Computed properties of Mn2CoGa3 (P4/mmm)

Mn2CoGa3 was built from Mn2FeAl3 (P4/mmm) by replacing Al by Ga, then replacing Fe by Co.

How was it computed?
Structure relaxed by r2SCAN in the program VASP. Relaxed separately: PBEsol (VASP) and the machine-learned potential PET-OMat-S.

Computing times, on virtual CPUs of a shared AMD EPYC server
Method | k-points | One run
r2SCAN (VASP) | 11×11×2 | not given
PBEsol (VASP) | 11×11×2 | not given
PET-OMat-S | n/a | under 1 s on 1 CPU
PBEsol+DMFT (w2dynamics) | 12×12×4 | 9.4 min on 8 CPUs
One run is the wall time to compute the 12-atom cell from scratch, at fixed geometry with those k-points, plus any analysis of its bands, orbitals and charges, which differs between methods. DMFT's k-points and times are for primitive cells, which can have fewer atoms, and one run covers its bands and all the iterations of its loop.

r2SCAN tends to overstate a metal's moments. The formation energy's elemental references include antiferromagnetic fcc Mn. The density of states is a broadened average over interpolated bands, and can be 20% or more from the value at the Fermi level itself. Bulk Mn2CoGa3 was computed with one antiparallel order, which can lower its symmetry. At its relaxed geometry under PBEsol, the parallel order ends within 15 meV per magnetic atom, so the true order is left open. That test may not hold for r2SCAN, which finds much larger moments.

Where are the atoms?
data_Mn2CoGa3
_symmetry_space_group_name_H-M 'P4/mmm'
_symmetry_Int_Tables_number 123
_cell_length_a 2.74
_cell_length_b 2.74
_cell_length_c 10.364
_cell_angle_alpha 90
_cell_angle_beta 90
_cell_angle_gamma 90
loop_
_atom_site_label
_atom_site_fract_x
_atom_site_fract_y
_atom_site_fract_z
Ga1 0.5 0.5 0.5
Ga2 0.5 0.5 0.1472
Mn1 0 0 0.3215
Co1 0 0 0

What does the calculation predict?
Property | r2SCAN | PBEsol | PET-OMat-S
Formation energy (eV/atom) | −0.200 | −0.209 | −0.180
Volume per atom (Å³) | 12.97 | 12.35 | 12.98
Bulk modulus (GPa) | n/a | n/a | 118
Density of states within 0.4 eV of E_F (states/eV per atom) | 0.51 | 0.56 | n/a

It has no band gap in r2SCAN, and the states at the Fermi level are mainly Mn d and Co d. Dynamical mean-field theory (PBEsol+DMFT in w2dynamics; U = 7.3 eV and J = 0.88 eV on Co d; U = 6 eV and J = 0.76 eV on Mn d) describes the paramagnet at 600 K. Such results depend on U and J. The paramagnet is a bad metal, in which d electrons of Mn scatter too strongly to form quasiparticles, so it has no mass enhancement. It has unscreened d moments of up to 2.8 μB.

What is known of its stability?
At 0 K, PET-OMat-S finds no imaginary vibration in a supercell of 48 atoms.